Relaxed structures: MgCd2Zn3S6

Films of MgCd2Zn3S6 with (10-10) faces were cut to different thicknesses. Each has the bulk's composition, and bare surfaces. Indices refer to the conventional cell of the ordered crystal (P31m). On the hexagonal axes of the simpler crystal in which Cd and Mg aren't told apart, (10-10) is of the type {11-20}. The in-plane lattice was held at the bulk's, and all atoms relaxed.

MgCd2Zn3S6 (P31m), relaxed in HSE06 (VASP):
{"group": "P31m", "cell": {"a": 6.865, "c": 6.527}, "sites": [["Cd", "2b", "1/3", "2/3", 0.0034], ["Mg", "1a", 0, 0, 0.0013], ["S", "1a", 0, 0, 0.3784], ["S", "2b", "1/3", "2/3", 0.3932], ["S", "3c", 0, 0.6775, 0.8591], ["Zn", "3c", 0, 0.6695, 0.4999]]}

MgCd2Zn3S6 (P31m), relaxed in r2SCAN (VASP):
{"group": "P31m", "cell": {"a": 6.829, "c": 6.516}, "sites": [["Cd", "2b", "1/3", "2/3", 0.0048], ["Mg", "1a", 0, 0, 0.002], ["S", "1a", 0, 0, 0.3787], ["S", "2b", "1/3", "2/3", 0.3944], ["S", "3c", 0, 0.6778, 0.8571], ["Zn", "3c", 0, 0.6695, 0.4999]]}

The (10-10) surface of MgCd2Zn3S6 (P31m), 5.9 Å film, relaxed in HSE06 (VASP):
12
Lattice="6.8652 0 0 0 6.5275 0 0 0 16.9166" pbc="T T F"
S 1.322 0.977 6.358
S 5.623 3.984 6.45
Cd 6.041 6.385 6.727
Zn 0.795 3.096 6.913
Mg 2.282 0.156 8.458
S 4.565 0.974 8.458
Zn 4.55 3.368 8.458
S 2.234 4.15 8.458
Zn 0.795 3.096 10.004
Cd 6.041 6.385 10.189
S 5.623 3.984 10.466
S 1.322 0.977 10.559

The (10-10) surface of MgCd2Zn3S6 (P31m), 5.9 Å film, relaxed in PBEsol (VASP):
12
Lattice="6.7836 0 0 0 6.4857 0 0 0 16.9166" pbc="T T F"
S 1.316 0.985 6.344
S 5.54 3.955 6.458
Cd 5.992 6.331 6.772
Zn 0.765 3.064 6.956
Mg 2.243 0.16 8.458
S 4.516 0.991 8.458
Zn 4.503 3.357 8.458
S 2.213 4.116 8.458
Zn 0.765 3.064 9.961
Cd 5.992 6.331 10.144
S 5.54 3.955 10.458
S 1.316 0.985 10.572

The (10-10) surface of MgCd2Zn3S6 (P31m), 5.9 Å film, relaxed in r2SCAN (VASP):
12
Lattice="6.829 0 0 0 6.5168 0 0 0 16.9166" pbc="T T F"
S 1.323 0.988 6.358
S 5.588 3.968 6.455
Cd 6.013 6.371 6.736
Zn 0.783 3.086 6.936
Mg 2.269 0.155 8.458
S 4.538 0.986 8.458
Zn 4.531 3.364 8.458
S 2.225 4.143 8.458
Zn 0.783 3.086 9.981
Cd 6.013 6.371 10.181
S 5.588 3.968 10.461
S 1.323 0.988 10.559

The (10-10) surface of MgCd2Zn3S6 (P31m), 11.7 Å film, relaxed in HSE06 (VASP):
24
Lattice="6.8652 0 0 0 6.5275 0 0 0 22.7915" pbc="T T F"
S 1.309 0.956 6.233
S 5.671 3.95 6.49
Cd 6.073 6.352 6.751
Zn 0.82 3.024 6.991
Mg 2.293 0.065 8.253
S 4.531 0.943 8.387
Zn 4.54 3.313 8.422
S 2.267 4.108 8.474
S 1.175 0.949 10.252
Zn 1.128 3.305 10.428
S 5.698 4.005 10.419
Cd 5.685 0.036 10.459
Cd 2.252 0.036 12.333
Zn 4.561 3.305 12.364
S 2.266 4.005 12.373
S 4.608 0.949 12.54
S 5.7 4.108 14.318
S 1.099 0.943 14.405
Zn 1.107 3.313 14.37
Mg 5.726 0.065 14.539
Zn 4.253 3.024 15.8
Cd 2.64 6.352 16.04
S 2.239 3.95 16.301
S 4.742 0.956 16.559

The (10-10) surface of MgCd2Zn3S6 (P31m), 11.7 Å film, relaxed in PBEsol (VASP):
24
Lattice="6.7836 0 0 0 6.4857 0 0 0 22.7915" pbc="T T F"
S 1.296 0.964 6.242
S 5.597 3.921 6.542
Cd 6.021 6.302 6.834
Zn 0.801 2.988 7.061
Mg 2.257 0.06 8.27
S 4.481 0.958 8.422
Zn 4.496 3.297 8.466
S 2.247 4.068 8.51
S 1.152 0.956 10.263
Zn 1.113 3.284 10.437
S 5.631 3.98 10.435
Cd 5.607 0.028 10.473
Cd 2.215 0.028 12.318
Zn 4.505 3.284 12.355
S 2.24 3.98 12.357
S 4.544 0.956 12.529
Zn 1.105 3.297 14.325
S 5.638 4.068 14.282
S 1.089 0.958 14.37
Mg 5.649 0.06 14.522
Zn 4.193 2.988 15.73
Cd 2.63 6.302 15.957
S 2.206 3.921 16.25
S 4.688 0.964 16.55

The (10-10) surface of MgCd2Zn3S6 (P31m), 11.7 Å film, relaxed in r2SCAN (VASP):
24
Lattice="6.829 0 0 0 6.5168 0 0 0 22.7915" pbc="T T F"
S 1.308 0.971 6.234
S 5.641 3.939 6.51
Cd 6.041 6.346 6.77
Zn 0.813 3.015 7.022
Mg 2.277 0.06 8.254
S 4.502 0.955 8.401
Zn 4.522 3.308 8.433
S 2.258 4.098 8.489
S 1.167 0.954 10.246
Zn 1.126 3.293 10.435
S 5.67 3.988 10.423
Cd 5.646 0.027 10.467
Cd 2.232 0.027 12.324
Zn 4.541 3.293 12.357
S 2.256 3.988 12.368
S 4.581 0.954 12.545
S 5.673 4.098 14.303
S 1.088 0.955 14.391
Zn 1.108 3.308 14.359
Mg 5.691 0.06 14.538
Zn 4.228 3.015 15.769
Cd 2.627 6.346 16.021
S 2.227 3.939 16.281
S 4.723 0.971 16.557

The (10-10) surface of MgCd2Zn3S6 (P31m), 17.6 Å film, relaxed in HSE06 (VASP):
36
Lattice="6.8652 0 0 0 6.5275 0 0 0 28.6664" pbc="T T F"
S 1.33 0.955 6.175
S 5.687 3.943 6.457
Cd 6.09 6.349 6.667
Zn 0.838 3.016 6.954
Mg 2.302 0.054 8.201
S 4.539 0.939 8.293
Zn 4.553 3.307 8.391
S 2.277 4.096 8.451
S 1.188 0.933 10.203
Cd 5.7 0.013 10.343
Zn 1.136 3.286 10.408
S 5.703 3.985 10.404
Cd 2.247 0.013 12.302
S 4.591 0.936 12.397
Zn 4.567 3.286 12.377
S 2.268 3.986 12.373
Mg 5.692 0.015 14.333
S 1.057 0.927 14.333
Zn 1.094 3.278 14.333
S 5.698 4.077 14.333
S 4.591 0.936 16.269
Zn 4.567 3.286 16.289
S 2.268 3.986 16.294
Cd 2.247 0.013 16.365
Cd 5.7 0.013 18.323
Zn 1.136 3.286 18.259
S 5.703 3.985 18.263
S 1.188 0.933 18.464
S 2.277 4.096 20.215
Zn 4.553 3.307 20.275
S 4.539 0.939 20.373
Mg 2.302 0.054 20.466
Zn 0.838 3.016 21.713
Cd 6.09 6.349 21.999
S 5.687 3.943 22.209
S 1.33 0.955 22.491

The (10-10) surface of MgCd2Zn3S6 (P31m), 17.6 Å film, relaxed in PBEsol (VASP):
36
Lattice="6.7836 0 0 0 6.4857 0 0 0 28.6664" pbc="T T F"
S 1.326 0.966 6.231
S 5.621 3.913 6.561
Cd 6.05 6.298 6.795
Zn 0.826 2.979 7.08
Mg 2.272 0.047 8.262
S 4.493 0.954 8.364
Zn 4.515 3.291 8.485
S 2.261 4.058 8.541
S 1.166 0.942 10.252
Cd 5.625 0.006 10.393
Zn 1.116 3.266 10.463
S 5.636 3.963 10.466
Cd 2.208 0.001 12.322
S 4.52 0.945 12.412
Zn 4.501 3.266 12.403
S 2.236 3.96 12.402
Mg 5.614 0.003 14.333
S 1.046 0.934 14.333
Zn 1.075 3.256 14.333
S 5.624 4.033 14.333
Cd 2.208 0.001 16.344
S 4.52 0.945 16.254
Zn 4.501 3.266 16.263
S 2.236 3.96 16.264
Zn 1.116 3.266 18.203
S 5.636 3.963 18.2
Cd 5.625 0.006 18.273
S 1.166 0.942 18.414
S 2.261 4.058 20.125
Zn 4.515 3.291 20.181
S 4.493 0.954 20.302
Mg 2.272 0.047 20.405
Zn 0.826 2.979 21.586
Cd 6.05 6.298 21.872
S 5.621 3.913 22.106
S 1.326 0.966 22.435

The (10-10) surface of MgCd2Zn3S6 (P31m), 17.6 Å film, relaxed in r2SCAN (VASP):
36
Lattice="6.829 0 0 0 6.5168 0 0 0 28.6664" pbc="T T F"
S 1.334 0.976 6.209
S 5.657 3.932 6.519
Cd 6.071 6.34 6.714
Zn 0.826 3.003 7.036
Mg 2.293 0.05 8.227
S 4.515 0.952 8.328
Zn 4.537 3.302 8.446
S 2.271 4.09 8.501
S 1.182 0.942 10.216
Cd 5.666 0.004 10.368
Zn 1.127 3.277 10.436
S 5.674 3.971 10.443
Cd 2.228 0.002 12.308
S 4.562 0.944 12.412
Zn 4.538 3.276 12.403
S 2.255 3.97 12.39
Mg 5.659 0.01 14.333
S 1.046 0.936 14.333
Zn 1.08 3.27 14.333
S 5.667 4.07 14.333
S 4.562 0.944 16.254
Zn 4.538 3.276 16.264
S 2.255 3.97 16.276
Cd 2.228 0.002 16.358
Zn 1.127 3.277 18.23
S 5.674 3.971 18.223
Cd 5.666 0.004 18.298
S 1.182 0.942 18.45
Zn 4.537 3.302 20.221
S 2.271 4.09 20.166
S 4.515 0.952 20.339
Mg 2.293 0.05 20.439
Zn 0.826 3.003 21.631
Cd 6.071 6.34 21.952
S 5.657 3.932 22.147
S 1.334 0.976 22.457
